Relaxed structures from a DFT study of SnO2 (P42/mnm) with Hf on 4.17% of the Sn sites (1.1×10²¹ cm⁻³); periodic array of neutral dopants, at the undoped r2SCAN lattice

They can include metastable forms, forms that only their symmetry keeps from distorting, and reference structures, such as a clean host or a free molecule. Many lattices were held, and may come from another functional.

A doped cell (1 Hf, 48 O and 23 Sn atoms), relaxed in r2SCAN on the undoped crystal's lattice:
72
Lattice="0 9.5187 0 -9.5187 0 0 4.7593 4.7593 9.6027" pbc="T T T"
Sn -4.759 0 0
Hf 0 0 0
O -8.057 1.463 0
O -3.302 1.454 0
O -6.207 3.311 0
O -1.454 3.301 0
Sn -4.759 4.76 0
Sn 0 4.759 0
O -8.065 6.217 0
O -3.312 6.208 0
O -6.217 8.065 0
O -1.462 8.056 0
O -5.685 0.924 1.6
O -0.928 0.927 1.604
Sn -7.133 2.386 1.598
Sn -2.381 2.38 1.605
O -8.594 3.834 1.6
O -3.835 3.835 1.602
O -5.685 5.684 1.601
O -0.925 5.684 1.6
Sn -7.139 7.138 1.605
Sn -2.386 7.133 1.599
O -8.591 8.591 1.604
O -3.834 8.595 1.6
O -6.214 3.304 3.202
O -1.457 3.308 3.203
Sn -4.759 4.76 3.2
Sn 0 4.76 3.201
O -3.305 6.215 3.202
O 1.457 6.211 3.203
O -6.21 8.061 3.203
O -1.455 8.064 3.197
Sn -4.759 9.519 3.201
Sn 0 9.519 3.206
O -3.309 10.976 3.203
O 1.455 10.974 3.197
Sn -2.38 2.38 4.801
Sn 2.38 2.38 4.802
O -3.835 3.835 4.799
O 0.925 3.834 4.801
O -5.684 5.684 4.799
O -0.925 5.684 4.801
Sn -2.38 7.139 4.802
Sn 2.38 7.139 4.801
O -3.834 8.594 4.802
O 0.925 8.594 4.804
O -5.685 10.444 4.801
O -0.925 10.443 4.804
O -6.214 3.304 6.406
O -1.451 3.302 6.399
Sn -4.759 4.759 6.397
Sn 0 4.759 6.402
O -3.305 6.214 6.406
O 1.45 6.217 6.399
O -6.216 8.067 6.399
O -1.455 8.063 6.401
Sn -4.76 9.519 6.402
Sn 0 9.518 6.403
O -3.303 10.97 6.399
O 1.454 10.973 6.401
O -0.925 5.683 8.003
O 3.832 5.687 7.999
Sn -2.374 7.145 8.004
Sn 2.379 7.14 7.998
O -3.835 8.594 8.003
O 0.925 8.594 8.001
O -0.925 10.444 8.001
O 3.835 10.444 8.003
Sn -2.379 11.898 7.998
Sn 2.373 11.892 8.005
O -3.832 13.351 7.999
O 0.926 13.354 8.003
